Relaxed structures: HfMoCN

One point defect at a time was put into HfMoCN: Mo vacancy (3-fold site); Mo-on-Hf antisite (3-fold site). The perfect cell has 36 atoms. Its lattice was held, and the atoms relaxed.

HfMoCN (P3), relaxed in PBEsol (VASP):
{"group": "P3", "cell": {"a": 5.261, "c": 5.833}, "sites": [["C", "3d", 0.3905, 0.373, 0.5], ["Hf", "1a", 0, 0, 0.9999], ["Hf", "1b", "1/3", "2/3", 0.248], ["Hf", "1b", "1/3", "2/3", 0.7521], ["Mo", "1a", 0, 0, 0.4999], ["Mo", "1c", "2/3", "1/3", 0.2587], ["Mo", "1c", "2/3", "1/3", 0.7414], ["N", "3d", 0.4067, 0.395, 0]]}

A neutral Mo vacancy (3-fold site) in HfMoCN (P3), 36-atom cell, relaxed in PBEsol (VASP):
{"group": "R3", "cell": {"a": 9.112, "c": 17.498}, "sites": [["C", "9b", 0.0543, 0.5409, 0.5003], ["C", "9b", 0.0745, 0.546, 0.1665], ["C", "9b", 0.076, 0.5404, 0.8333], ["Hf", "3a", 0, 0, 0.0027], ["Hf", "3a", 0, 0, 0.3362], ["Hf", "3a", 0, 0, 0.6602], ["Hf", "9b", 0.0008, 0.3321, 0.7497], ["Hf", "9b", 0.0013, 0.3338, 0.5836], ["Mo", "3a", 0, 0, 0.1655], ["Mo", "3a", 0, 0, 0.501], ["Mo", "9b", 0.0066, 0.6729, 0.0867], ["Mo", "9b", 0.0068, 0.6722, 0.2467], ["N", "9b", 0.0667, 0.5384, 0.0011], ["N", "9b", 0.0674, 0.5409, 0.3339], ["N", "9b", 0.0694, 0.5393, 0.6652]]}

A neutral Mo-on-Hf antisite (3-fold site) in HfMoCN (P3), 36-atom cell, relaxed in PBEsol (VASP):
{"group": "R3", "cell": {"a": 9.112, "c": 17.498}, "sites": [["C", "9b", 0.0786, 0.5477, 0.1666], ["C", "9b", 0.079, 0.5481, 0.8338], ["C", "9b", 0.0796, 0.5483, 0.4996], ["Hf", "3a", 0, 0, 0.3331], ["Hf", "3a", 0, 0, 0.6667], ["Hf", "9b", 0.0022, 0.3346, 0.7494], ["Hf", "9b", 0.0022, 0.3347, 0.5839], ["Mo", "3a", 0, 0, 0.0001], ["Mo", "3a", 0, 0, 0.1614], ["Mo", "3a", 0, 0, 0.4993], ["Mo", "3a", 0, 0, 0.8394], ["Mo", "9b", 0.0001, 0.668, 0.0858], ["Mo", "9b", 0.0017, 0.6673, 0.5808], ["N", "9b", 0.0679, 0.5398, 0.9999], ["N", "9b", 0.0696, 0.5414, 0.3334], ["N", "9b", 0.079, 0.5457, 0.6667]]}
